Relaxed structures: Fe2Co3Au3

In Fe2Co3Au3, every Au atom was replaced by Pd, Ag or Pt. Each began in the structure of Fe2Co3Au3, and the atoms and the lattice relaxed within its symmetry.

Fe2Co3Pt3 (Pmmm), held on the lattice of Fe2Co3Au3, spin-polarized, relaxed in PBE (VASP):
{"group": "Pmmm", "cell": {"a": 3.803, "b": 3.831, "c": 7.62}, "sites": [["Co", "1h", 0.5, 0.5, 0.5], ["Co", "2s", 0.5, 0, 0.2621], ["Fe", "1a", 0, 0, 0], ["Fe", "1c", 0, 0, 0.5], ["Pt", "1f", 0.5, 0.5, 0], ["Pt", "2r", 0, 0.5, 0.2602]]}
